NiCu8Pt3 (I-4m2)

NiCu8Pt3 was derived from NiCu8Sn3 (I-4m2; itself made from Cu3Sn by substitution) by replacing Sn by Pt.

Method
The geometry is from PBEsol (VASP, 500 eV cutoff) under symmetry constraints. Single-point runs followed with r2SCAN (VASP).

Computing times, on virtual CPUs of a shared server
Method | k-points | One run
PBEsol (VASP) | 7×7×7 | 2.2 min on 8 CPUs
r2SCAN (VASP) | 7×7×7 | 8.5 min on 8 CPUs
One run is the wall time to compute the 12-atom cell from scratch, at fixed geometry with those k-points, plus any analysis of its bands, orbitals and charges, which differs between methods.

The cell's proportions changed by 37% as it relaxed. The density of states is a broadened average over interpolated bands, and can be 20% or more from the value at the Fermi level itself. The orbitals' densities at the program's own Fermi level add up to more than the PBEsol density of states. Two such values in three are over 10% too low, and some by half. The properties listed below are for a state with no moment on Ni.

Structure
The crystal is tetragonal (I-4m2). Its primitive cell in fractional coordinates:
a, b, c = 3.692, 3.692, 11.139 Å; α, β, γ = 99.54°, 80.46°, 90°
Ni 0.25 0.25 0.5
Cu 0.8328 0.1672 0.3345
Cu 0.75 0.75 0.5
Cu 0.916 0.584 0.168
Cu 0.1672 0.8328 0.6655
Cu 0.0834 0.4166 0.8331
Cu 0.5 0.5 0
Cu 0.4166 0.0834 0.1669
Cu 0.584 0.916 0.832
Pt 0 0 0
Pt 0.3324 0.6676 0.3353
Pt 0.6676 0.3324 0.6647

Properties
Property | Method and value
Formation energy (eV/atom) | PBEsol gives −0.094
Volume per atom (Å³) | PBEsol gives 12.30
Density of states within 0.4 eV of E_F (states/eV per atom) | PBEsol gives 0.58, r2SCAN gives 0.53

It has no band gap in PBEsol, and the states at the Fermi level are mainly Cu d, Pt d and Ni d. The machine-learned potential SevenNet-0 has no result, as it relaxes the parent to another structure.